Relaxed structures: Ti3Nb2N5

In Ti3Nb2N5, one N atom in 15 (site 3 of 3) was replaced by C, O or S. All runs used one cell of 30 atoms, in which the atoms and the lattice relaxed.

Ti3Nb2N5 (C2/m), relaxed in PBEsol (VASP):
{"group": "C2/m", "cell": {"a": 10.092, "b": 3.014, "c": 7.398, "beta": 119.53}, "sites": [["N", "2d", 0, 0.5, 0.5], ["N", "4i", 0.0897, 0, 0.8963], ["N", "4i", 0.1967, 0.5, 0.3037], ["Nb", "4i", 0.2009, 0.5, 0.8035], ["Ti", "2b", 0, 0.5, 0], ["Ti", "4i", 0.1, 0, 0.4014]]}

C substituting for N (site 3 of 3) in Ti3Nb2N5 (C2/m), 1 in 15, relaxed in PBEsol (VASP):
{"group": "C2/m", "cell": {"a": 10.1, "b": 9.056, "c": 7.41, "beta": 119.53}, "sites": [["C", "2d", 0, 0.5, 0.5], ["N", "4h", 0, 0.1655, 0.5], ["N", "4i", 0.0903, 0, 0.8962], ["N", "4i", 0.1972, 0.5, 0.3027], ["N", "8j", 0.0896, 0.333, 0.8974], ["N", "8j", 0.1971, 0.1665, 0.3036], ["Nb", "4i", 0.1978, 0.5, 0.8], ["Nb", "8j", 0.2005, 0.1675, 0.803], ["Ti", "2b", 0, 0.5, 0], ["Ti", "4g", 0, 0.1656, 0], ["Ti", "4i", 0.101, 0, 0.4004], ["Ti", "8j", 0.0988, 0.3351, 0.4015]]}

O substituting for N (site 3 of 3) in Ti3Nb2N5 (C2/m), 1 in 15, relaxed in PBEsol (VASP):
{"group": "C2/m", "cell": {"a": 10.101, "b": 9.066, "c": 7.395, "beta": 119.44}, "sites": [["N", "4h", 0, 0.1695, 0.5], ["N", "4i", 0.086, 0, 0.8928], ["N", "4i", 0.1955, 0.5, 0.3054], ["N", "8j", 0.0896, 0.3349, 0.8925], ["N", "8j", 0.1981, 0.1646, 0.3023], ["Nb", "4i", 0.2105, 0.5, 0.8153], ["Nb", "8j", 0.2014, 0.1654, 0.8046], ["O", "2d", 0, 0.5, 0.5], ["Ti", "2b", 0, 0.5, 0], ["Ti", "4g", 0, 0.1693, 0], ["Ti", "4i", 0.0996, 0, 0.4042], ["Ti", "8j", 0.106, 0.3243, 0.3958]]}

S substituting for N (site 3 of 3) in Ti3Nb2N5 (C2/m), 1 in 15, relaxed in PBEsol (VASP):
{"group": "C2/m", "cell": {"a": 10.206, "b": 9.146, "c": 7.477, "beta": 119.26}, "sites": [["N", "4h", 0, 0.1669, 0.5], ["N", "4i", 0.0787, 0, 0.8818], ["N", "4i", 0.1976, 0.5, 0.3039], ["N", "8j", 0.0905, 0.333, 0.8966], ["N", "8j", 0.2, 0.1617, 0.2968], ["Nb", "4i", 0.2194, 0.5, 0.8346], ["Nb", "8j", 0.1991, 0.1653, 0.8029], ["S", "2d", 0, 0.5, 0.5], ["Ti", "2b", 0, 0.5, 0], ["Ti", "4g", 0, 0.1679, 0], ["Ti", "4i", 0.1007, 0, 0.4041], ["Ti", "8j", 0.1101, 0.3189, 0.3887]]}
